Ti4TaCrB4 (P3m1)

This crystal was built from Ti4TaVC4 (P3m1; itself made from Ti3C2 by substitution) by replacing V by Cr, then replacing C by B.

The geometry is from PBEsol (our DFT code, 420 eV cutoff) under symmetry constraints. Values from the hybrid HSE06 (our DFT code) and the machine-learned potential PET-OMat-S follow a separate relaxation.

Computing times, on virtual CPUs of a shared AMD EPYC server
Method | k-points | One run
PBEsol (our DFT code) | 11×11×2 | 57 s on 1 CPU
r2SCAN (VASP) | 11×11×2 | not given
HISS (our DFT code) | 10×10×2 | 1.9 min on 6 CPUs
HSE06 (our DFT code) | 10×10×2 | 90 s on 6 CPUs
PET-OMat-S | n/a | under 1 s on 1 CPU
PBEsol+DMFT (w2dynamics) | 12×12×2 | not given
One run is the wall time to compute the 10-atom cell from scratch, at fixed geometry with those k-points, plus any analysis of its bands, orbitals and charges, which differs between methods. DMFT's k-points and times are for primitive cells, which can have fewer atoms, and one run covers its bands and all the iterations of its loop.

A machine-learned potential finds that this structure, once disturbed, distorts and gains at least 137 meV per atom. HSE06 tends to make a metal's bands too wide and its moments too large, so a GGA is often nearer to measurement. The density of states is a broadened average over interpolated bands, and can be 20% or more from the value at the Fermi level itself. The spins were started parallel, and another order may lie lower.

The crystal is trigonal (P3m1). Its primitive cell in JSON:
{"lattice_angstrom": [[3.126, 0.0, 0.0], [-1.563, 2.7072, 0.0], [0.0, 0.0, 15.2893]], "species": ["B", "B", "B", "B", "Ti", "Ti", "Ti", "Ti", "Cr", "Ta"], "fractional": [[0.0, 0.0, 0.9215], [0.6667, 0.3333, 0.406], [0.0, 0.0, 0.5809], [0.6667, 0.3333, 0.0994], [0.6667, 0.3333, 0.8464], [0.6667, 0.3333, 0.6559], [0.3333, 0.6667, 0.0082], [0.3333, 0.6667, 0.4937], [0.0, 0.0, 0.1622], [0.0, 0.0, 0.3259]]}

At 0 K, PET-OMat-S finds it unstable, with imaginary vibration at the zone centre (down to 56i cm⁻¹).

Method | Formation energy (eV/atom) | Spin moment per atom (μB) | Volume per atom (Å³) | Density of states at E_F (states/eV per atom)
PBEsol | −0.140 | 0.13 | 12.94 | 0.76
HSE06 | n/a | 0.31 | n/a | 0.31
PET-OMat-S | −0.161 | n/a | 13.43 | n/a

It has no band gap in PBEsol. It has none in HISS or HSE06 either. Dynamical mean-field theory (PBEsol+DMFT in w2dynamics; U = 4.5 eV and J = 0.7 eV on Cr d; U = 3.7 eV and J = 0.57 eV on Ti d) describes the paramagnet at 600 K. Such results depend on U and J. The paramagnet is a metal whose quasiparticles are damped, so its mass enhancement is rough. It has a mass enhancement of 1.6 and unscreened d moments of up to 1.1 μB.